Computed properties of TaNbP2O10 (Pm)

This crystal was derived from TaNbV2O10 (Pm; itself made from Ta2O5 by substitution) by replacing V by P.

VASP relaxed the cell in PBE, with PBE PAW potentials (O, P, Nb_sv, Ta_pv), a 520 eV cutoff, Gaussian smearing of 0.1 eV. A copy was also relaxed with the machine-learned potential PET-OMAD-S.

Computing times, on virtual CPUs of a shared server
Method | k-points | One run
PBE (VASP) | 9×9×3 | 4.6 min on 2 CPUs
PET-OMAD-S | n/a | under 1 s on 1 CPU
One run is the wall time to compute the 14-atom cell from scratch, at fixed geometry with those k-points, plus any analysis of its bands, orbitals and charges, which differs between methods.

The cell's proportions changed by 35% as it relaxed. A machine-learned potential finds that this structure, once disturbed, distorts and gains at least 47 meV per atom. The formation energy's elemental references include orthorhombic P. In PBE, the conduction edge lies off the points of symmetry and was only roughly located, which at times puts the electron mass 10% or more off.

Band gap (eV): PBE gives 2.53
Formation energy (eV/atom): PBE gives −2.179
Volume per atom (Å³): PBE gives 13.61, PET-OMAD-S gives 12.72
Harmonic-mean electron mass (m_e): PBE gives 2.633

In PBE the gap is direct; the valence edge is mainly O p; the conduction edge is mainly Nb d.

At 0 K, PET-OMAD-S finds it unstable, with imaginary vibration at the zone centre (down to 466i cm⁻¹).

The crystal is monoclinic (Pm). Its primitive cell in POSCAR format:
TaNbP2O10
1.0
0 4.6468 0.1653
-3.8082 0 0
0 0.56 10.7903
O P Nb Ta
10 2 1 1
Direct
0.9444 0.5 0.7999
0.0567 0 0.7001
0.998 0 0.3261
0.002 0.5 0.172
0.5348 0 0.1376
0.4606 0.5 0.365
0.4586 0.5 0.6521
0.986 0.5 0.5458
0.014 0 0.954
0.542 0 0.8465
0.8559 0 0.8304
0.1446 0.5 0.6698
0.09 0.5 0.369
0.9126 0 0.1317

Ta has 5 O at 1.75 to 2.17 Å; Nb has 5 O at 1.72 to 2.20 Å; P has 3 O at 1.45 to 1.62 Å.